Relaxed structures: LaRu2P2

In LaRu2P2, one P atom in 10 was replaced by Se, Sb or Te. All runs used one cell of 25 atoms, in which the atoms and the lattice relaxed.

Se substituting for P in LaRu2P2 (I4/mmm), 1 in 10, relaxed in r2SCAN (VASP):
{"group": "I4", "cell": {"a": 9.011, "c": 11.063}, "sites": [["La", "2a", 0, 0, 0.7984], ["La", "8c", 0.1018, 0.3051, 0.3011], ["P", "2a", 0, 0, 0.4505], ["P", "8c", 0.1013, 0.3021, 0.9446], ["P", "8c", 0.1017, 0.3016, 0.6532], ["Ru", "4b", 0, 0.5, 0.0497], ["Ru", "8c", 0.0998, 0.7996, 0.5521], ["Ru", "8c", 0.1004, 0.7987, 0.0445], ["Se", "2a", 0, 0, 0.1698]]}

Se substituting for P in LaRu2P2 (I4/mmm), 1 in 10, relaxed in PBEsol (VASP):
{"group": "I4", "cell": {"a": 8.978, "c": 10.732}, "sites": [["La", "2a", 0, 0, 0.7986], ["La", "8c", 0.1009, 0.3034, 0.3009], ["P", "2a", 0, 0, 0.4489], ["P", "8c", 0.1018, 0.3024, 0.94], ["P", "8c", 0.102, 0.3024, 0.6576], ["Ru", "4b", 0, 0.5, 0.0492], ["Ru", "8c", 0.1, 0.7993, 0.5534], ["Ru", "8c", 0.1003, 0.7986, 0.0436], ["Se", "2a", 0, 0, 0.1719]]}

Sb substituting for P in LaRu2P2 (I4/mmm), 1 in 10, relaxed in r2SCAN (VASP):
{"group": "I4", "cell": {"a": 9.083, "c": 11.013}, "sites": [["La", "2a", 0, 0, 0.7985], ["La", "8c", 0.1059, 0.3139, 0.3028], ["P", "2a", 0, 0, 0.4461], ["P", "8c", 0.0997, 0.3019, 0.9462], ["P", "8c", 0.1011, 0.2979, 0.651], ["Ru", "4b", 0, 0.5, 0.0528], ["Ru", "8c", 0.0982, 0.8005, 0.548], ["Ru", "8c", 0.1029, 0.7959, 0.0431], ["Sb", "2a", 0, 0, 0.1853]]}

Sb substituting for P in LaRu2P2 (I4/mmm), 1 in 10, relaxed in PBEsol (VASP):
{"group": "I4", "cell": {"a": 9.052, "c": 10.669}, "sites": [["La", "2a", 0, 0, 0.7988], ["La", "8c", 0.1044, 0.313, 0.3022], ["P", "2a", 0, 0, 0.4447], ["P", "8c", 0.1005, 0.3022, 0.9415], ["P", "8c", 0.1014, 0.2991, 0.6559], ["Ru", "4b", 0, 0.5, 0.052], ["Ru", "8c", 0.0985, 0.8001, 0.5494], ["Ru", "8c", 0.1027, 0.7956, 0.0423], ["Sb", "2a", 0, 0, 0.1874]]}

Te substituting for P in LaRu2P2 (I4/mmm), 1 in 10, relaxed in r2SCAN (VASP):
{"group": "I4", "cell": {"a": 9.056, "c": 11.132}, "sites": [["La", "2a", 0, 0, 0.7982], ["La", "8c", 0.1039, 0.3121, 0.303], ["P", "2a", 0, 0, 0.4542], ["P", "8c", 0.1017, 0.3051, 0.9449], ["P", "8c", 0.1031, 0.3011, 0.6516], ["Ru", "4b", 0, 0.5, 0.0522], ["Ru", "8c", 0.0988, 0.7997, 0.5527], ["Ru", "8c", 0.1022, 0.7962, 0.0381], ["Te", "2a", 0, 0, 0.1818]]}

Te substituting for P in LaRu2P2 (I4/mmm), 1 in 10, relaxed in PBEsol (VASP):
{"group": "I4", "cell": {"a": 9.02, "c": 10.809}, "sites": [["La", "2a", 0, 0, 0.7985], ["La", "8c", 0.103, 0.311, 0.3024], ["P", "2a", 0, 0, 0.4524], ["P", "8c", 0.1021, 0.3046, 0.9406], ["P", "8c", 0.1029, 0.3018, 0.6559], ["Ru", "4b", 0, 0.5, 0.0513], ["Ru", "8c", 0.0992, 0.7994, 0.5535], ["Ru", "8c", 0.1021, 0.7961, 0.0382], ["Te", "2a", 0, 0, 0.1844]]}
